Relaxed structures: Sc2OSeTe

Films of Sc2OSeTe with (11-20) faces were cut to different thicknesses. Each has the bulk's composition, and bare surfaces. Indices refer to the conventional cell of the ordered crystal (R3m). The in-plane lattice was held at the bulk's, and all atoms relaxed.

Sc2OSeTe (R3m), relaxed in PBEsol (GPAW):
{"group": "R3m", "cell": {"a": 3.642, "c": 24.752}, "sites": [["O", "3a", 0, 0, 0.7355], ["Sc", "3a", 0, 0, 0.0725], ["Sc", "3a", 0, 0, 0.8935], ["Se", "3a", 0, 0, 0.4955], ["Te", "3a", 0, 0, 0.303]]}

The (11-20) surface of Sc2OSeTe (R3m), 3.7 Å film, relaxed in PBEsol (GPAW):
10
Lattice="8.5129 0.0116 0 -1.5668 6.1113 0 0 0 14.8307" pbc="T T F"
Te 0.53 2.409 5.652
Se 3.915 0.368 5.943
Sc 6.309 1.622 6.519
O 5.917 3.381 7.025
Sc 1.477 4.473 7.252
Sc 2.26 1.417 7.579
O 6.7 0.325 7.805
Sc 5.526 4.677 8.312
Se 3.132 3.423 8.887
Te -0.253 5.464 9.178

The (11-20) surface of Sc2OSeTe (R3m), 5.5 Å film, relaxed in PBEsol (GPAW):
15
Lattice="8.5129 0.0116 0 -1.5668 6.1113 0 0 0 16.6614" pbc="T T F"
Te 0.603 1.81 5.812
Se 4.05 0.575 6.146
Sc 1.469 4.35 6.374
Sc 6.348 1.826 6.674
O 5.746 3.577 6.86
O 6.653 0.796 8.331
Sc 2.566 1.254 8.331
Se 2.969 3.752 8.331
Sc 5.381 4.757 8.331
Te -0.338 4.976 8.331
O 5.746 3.577 9.801
Sc 6.348 1.826 9.988
Sc 1.469 4.35 10.287
Se 4.05 0.575 10.516
Te 0.603 1.81 10.849
